Relaxed structures: Cu2AsBr

In Cu2AsBr, every As atom was replaced by P or Sb. Each began in the structure of Cu2AsBr, and the atoms and the lattice relaxed within its symmetry.

Cu2AsBr (P3m1), unstable to distortion according to a learned potential, relaxed in PBE+D3(BJ) (VASP):
{"group": "P3m1", "cell": {"a": 3.944, "c": 17.994}, "sites": [["As", "1b", "1/3", "2/3", 0.4197], ["As", "1b", "1/3", "2/3", 0.5516], ["As", "1b", "1/3", "2/3", 0.8979], ["Br", "1a", 0, 0, 0.7232], ["Br", "1b", "1/3", "2/3", 0.0628], ["Br", "1c", "2/3", "1/3", 0.2435], ["Cu", "1a", 0, 0, 0.3334], ["Cu", "1a", 0, 0, 0.5844], ["Cu", "1a", 0, 0, 0.8772], ["Cu", "1c", "2/3", "1/3", 0.1093], ["Cu", "1c", "2/3", "1/3", 0.3916], ["Cu", "1c", "2/3", "1/3", 0.8054]]}

Cu2PBr (P3m1), unstable to distortion according to a learned potential, relaxed in PBE+D3(BJ) (VASP):
{"group": "P3m1", "cell": {"a": 3.822, "c": 17.661}, "sites": [["Br", "1a", 0, 0, 0.7176], ["Br", "1b", "1/3", "2/3", 0.0563], ["Br", "1c", "2/3", "1/3", 0.2475], ["Cu", "1a", 0, 0, 0.3412], ["Cu", "1a", 0, 0, 0.5765], ["Cu", "1a", 0, 0, 0.8824], ["Cu", "1c", "2/3", "1/3", 0.113], ["Cu", "1c", "2/3", "1/3", 0.407], ["Cu", "1c", "2/3", "1/3", 0.8043], ["P", "1b", "1/3", "2/3", 0.4217], ["P", "1b", "1/3", "2/3", 0.5424], ["P", "1b", "1/3", "2/3", 0.8901]]}

Cu2SbBr (P3m1), unstable to distortion according to a learned potential, relaxed in PBE+D3(BJ) (VASP):
{"group": "P3m1", "cell": {"a": 4.008, "c": 20.13}, "sites": [["Br", "1a", 0, 0, 0.7206], ["Br", "1b", "1/3", "2/3", 0.0881], ["Br", "1c", "2/3", "1/3", 0.2453], ["Cu", "1a", 0, 0, 0.3225], ["Cu", "1a", 0, 0, 0.6023], ["Cu", "1a", 0, 0, 0.8497], ["Cu", "1c", "2/3", "1/3", 0.1192], ["Cu", "1c", "2/3", "1/3", 0.3691], ["Cu", "1c", "2/3", "1/3", 0.8104], ["Sb", "1b", "1/3", "2/3", 0.4154], ["Sb", "1b", "1/3", "2/3", 0.5537], ["Sb", "1b", "1/3", "2/3", 0.9038]]}

Cu2SbBr (P3m1), held on the lattice of Cu2AsBr, relaxed in PBE+D3(BJ) (VASP):
{"group": "P3m1", "cell": {"a": 3.944, "c": 17.998}, "sites": [["Br", "1a", 0, 0, 0.7337], ["Br", "1b", "1/3", "2/3", 0.076], ["Br", "1c", "2/3", "1/3", 0.2308], ["Cu", "1a", 0, 0, 0.3164], ["Cu", "1a", 0, 0, 0.6046], ["Cu", "1a", 0, 0, 0.8743], ["Cu", "1c", "2/3", "1/3", 0.0975], ["Cu", "1c", "2/3", "1/3", 0.3658], ["Cu", "1c", "2/3", "1/3", 0.8118], ["Sb", "1b", "1/3", "2/3", 0.4121], ["Sb", "1b", "1/3", "2/3", 0.5616], ["Sb", "1b", "1/3", "2/3", 0.9154]]}
